Relaxed structures: Zr2TiS6

Sheets with different numbers of layers were taken from layered Zr2TiS6, stacked as in the bulk. Each sheet stands free in vacuum, and its atoms and in-plane lattice relaxed.

Zr2TiS6 (C2/m), relaxed in HSE06+D3 (VASP):
{"group": "C2/m", "cell": {"a": 13.417, "b": 3.576, "c": 8.603, "beta": 106.51}, "sites": [["S", "4i", 0.0272, 0, 0.29], ["S", "4i", 0.1278, 0.5, 0.021], ["S", "4i", 0.1942, 0.5, 0.6349], ["Ti", "2a", 0, 0, 0], ["Zr", "4i", 0.1665, 0.5, 0.3263]]}

Zr2TiS6 (C2/m), relaxed in rVV10 (our DFT code):
{"group": "C2/m", "cell": {"a": 13.183, "b": 3.625, "c": 8.547, "beta": 104.45}, "sites": [["S", "4i", 0.024, 0, 0.2942], ["S", "4i", 0.1317, 0.5, 0.0184], ["S", "4i", 0.1913, 0.5, 0.6388], ["Ti", "2a", 0, 0, 0], ["Zr", "4i", 0.1663, 0.5, 0.3263]]}

Zr2TiS6 (C2/m), relaxed in vdW-DF-cx (SIESTA):
{"group": "C2/m", "cell": {"a": 13.047, "b": 3.565, "c": 8.43, "beta": 104.85}, "sites": [["S", "4i", 0.0226, 0, 0.2962], ["S", "4i", 0.133, 0.5, 0.0174], ["S", "4i", 0.1905, 0.5, 0.6402], ["Ti", "2a", 0, 0, 0], ["Zr", "4i", 0.1659, 0.5, 0.3269]]}

A sheet of Zr2TiS6 (C2/m), 1 layer, relaxed in HSE06+D3 (VASP):
9
Lattice="9.469 0.0016 0 -0.6783 3.5177 0 0 0 15.9729" pbc="T T F"
S 4.083 0.787 6.512
S 0.561 1.932 6.586
S 6.856 3.146 6.586
Zr 2.66 2.337 7.94
Ti 0 0 7.986
Zr 6.13 1.182 8.033
S 1.935 0.373 9.387
S 8.23 1.587 9.387
S 4.707 2.732 9.461

A sheet of Zr2TiS6 (C2/m), 1 layer, relaxed in rVV10 (our DFT code):
9
Lattice="9.5802 0.0001 0 -0.6868 3.5619 0 0 0 15.9729" pbc="T T F"
S 4.13 0.796 6.495
S 0.573 1.958 6.566
S 6.93 3.184 6.567
Zr 2.69 2.366 7.939
Ti 0 0 7.986
Zr 6.203 1.196 8.034
S 1.963 0.378 9.406
S 8.32 1.604 9.407
S 4.764 2.766 9.478

A sheet of Zr2TiS6 (C2/m), 1 layer, relaxed in r2SCAN+D3(BJ) (our DFT code):
9
Lattice="9.5051 0.0007 0 -0.6812 3.5329 0 0 0 15.9729" pbc="T T F"
S 4.097 0.79 6.512
S 0.568 1.942 6.584
S 6.879 3.158 6.583
Zr 2.67 2.347 7.942
Ti 0 0 7.986
Zr 6.154 1.187 8.031
S 1.945 0.375 9.39
S 8.256 1.592 9.389
S 4.727 2.744 9.461

A sheet of Zr2TiS6 (C2/m), 1 layer, relaxed in vdW-DF-cx (SIESTA):
9
Lattice="9.418 -0.0002 0 -0.6753 3.5022 0 0 0 15.9729" pbc="T T F"
S 4.06 0.783 6.49
S 0.566 1.925 6.557
S 6.809 3.129 6.555
Zr 2.646 2.326 7.944
Ti 0 0 7.986
Zr 6.096 1.176 8.029
S 1.934 0.373 9.418
S 8.177 1.577 9.416
S 4.683 2.719 9.483

A sheet of Zr2TiS6 (C2/m), 2 layers, relaxed in HSE06+D3 (VASP):
18
Lattice="9.4624 0.0017 0 -0.6778 3.5151 0 0 0 21.777" pbc="T T F"
S 4.076 0.786 6.397
S 0.555 1.93 6.481
S 6.854 3.144 6.474
Zr 2.657 2.335 7.828
Ti 9.461 0.001 7.887
Zr 6.124 1.181 7.915
S 1.935 0.373 9.278
S 8.216 1.584 9.281
S 4.703 2.73 9.343
S 0.71 1.96 12.434
S 4.156 0.801 12.499
S 6.659 3.107 12.496
Ti 6.092 1.175 13.89
Zr 2.756 2.354 13.949
Zr 8.751 3.51 13.862
S 8.022 1.547 15.303
S 4.858 2.76 15.296
S 2.015 0.389 15.38

A sheet of Zr2TiS6 (C2/m), 2 layers, relaxed in rVV10 (our DFT code):
18
Lattice="9.5765 0.0001 0 -0.6865 3.5605 0 0 0 21.777" pbc="T T F"
S 4.125 0.795 6.479
S 0.569 1.956 6.572
S 6.941 3.185 6.555
Zr 2.692 2.366 7.927
Ti 0.007 0.001 8.005
Zr 6.204 1.196 8.007
S 1.972 0.38 9.407
S 8.307 1.602 9.412
S 4.767 2.766 9.457
S 0.71 1.983 12.32
S 4.192 0.808 12.37
S 6.747 3.147 12.365
Ti 6.157 1.187 13.772
Zr 2.785 2.383 13.85
Zr 8.85 3.553 13.77
S 8.113 1.564 15.222
S 4.908 2.793 15.205
S 2.04 0.393 15.298

A sheet of Zr2TiS6 (C2/m), 2 layers, relaxed in r2SCAN+D3(BJ) (our DFT code):
18
Lattice="9.4959 0.0008 0 -0.6805 3.5292 0 0 0 21.777" pbc="T T F"
S 4.09 0.789 6.496
S 0.564 1.939 6.587
S 6.883 3.157 6.571
Zr 2.669 2.345 7.931
Ti 0.004 0.001 7.999
Zr 6.15 1.186 8.008
S 1.952 0.376 9.388
S 8.24 1.589 9.39
S 4.727 2.742 9.44
S 0.705 1.966 12.337
S 4.16 0.802 12.389
S 6.688 3.12 12.387
Ti 6.108 1.178 13.778
Zr 2.763 2.363 13.846
Zr 8.778 3.523 13.769
S 8.045 1.551 15.206
S 4.868 2.769 15.19
S 2.022 0.39 15.281

A sheet of Zr2TiS6 (C2/m), 2 layers, relaxed in vdW-DF-cx (SIESTA):
18
Lattice="9.4147 -0.0002 0 -0.6751 3.5009 0 0 0 21.777" pbc="T T F"
S 4.054 0.782 6.512
S 0.563 1.924 6.599
S 6.82 3.131 6.578
Ti 0.006 0.001 8.038
Zr 6.098 1.176 8.038
Zr 2.648 2.326 7.971
S 1.942 0.374 9.457
S 8.164 1.574 9.457
S 4.688 2.719 9.5
S 4.118 0.794 12.32
S 0.697 1.95 12.277
S 6.636 3.095 12.32
Ti 6.054 1.167 13.739
Zr 8.702 3.493 13.739
Zr 2.737 2.343 13.806
S 7.98 1.539 15.199
S 4.822 2.745 15.178
S 2.006 0.387 15.265
